Trigonal PbTi2SnO6 from first principles

PbTi2SnO6 was derived from PbBi2SnO6 (R3) by replacing Bi by Ti.

Our DFT code relaxed the cell in PBEsol, with our DFT code's soft PAW datasets, plane waves to 420 eV, Gaussian smearing of 0.02 eV. A copy was also relaxed with the hybrid HSE06 (our DFT code) and the machine-learned potential MACE-MPA-0+D3(BJ).

Computing times, on virtual CPUs of a shared AMD EPYC server
Method | k-points | One run
PBEsol (our DFT code) | 5×5×5 | 26 s on 1 CPU
r2SCAN (our DFT code) | 5×5×5 | 16 s on 1 CPU
B1WC (VASP) | 3×3×3 | not given
HSE06 (our DFT code) | 3×3×3 | 43 s on 1 CPU
MACE-MPA-0+D3(BJ) | n/a | under 1 s on 1 CPU
One run is the wall time to compute the 10-atom cell from scratch, at fixed geometry with those k-points, plus any analysis of its bands, orbitals and charges, which differs between methods. Semilocal runs correct the energies, forces and stresses of B1WC (VASP) and HSE06 (our DFT code) for a coarse k-mesh, and a single run's time leaves them out.

An atom moved by 1.1 Å as the cell relaxed, so its bonds may not be those that it was built with. Spin-orbit coupling is left out of the properties listed below, though the crystal holds Pb. A static permittivity above about 25 can be sensitive to the pseudopotential for Ti. Programs then differ by 10 to 40%, and two that agree can share an error. The HSE06 k-mesh is coarse, which can put its gap about 0.05 eV off.

The crystal is trigonal (R3m). Its primitive cell in extended XYZ format, in Å:
10
Lattice="2.7794 1.6047 4.6169 -2.7794 1.6047 4.6169 0 -3.2093 4.6169" pbc="T T T"
O 1.41 0.814 2.876
O 0 -1.629 2.876
O -1.411 0.814 2.876
O -1.345 -0.777 5.237
O 0 1.554 5.237
O 1.345 -0.777 5.237
Sn 0 0 6.924
Pb 0 0 0.157
Ti 0 0 10.72
Ti 0 0 3.741

Method | Band gap (eV) | Formation energy (eV/atom) | Volume per atom (Å³) | Mean static permittivity
PBEsol | 1.67 | −2.361 | 12.35 | 133.6
HSE06 | 2.83 | −2.331 | 12.54 | n/a
MACE-MPA-0+D3(BJ) | n/a | −2.498 | 12.72 | n/a

In PBEsol the gap is indirect; the valence edge is mainly O p and Sn s; the conduction edge is mainly Ti d. r2SCAN in our DFT code disagrees on the mean static permittivity, giving 97.9.

At 0 K, PBEsol finds it unstable against strain.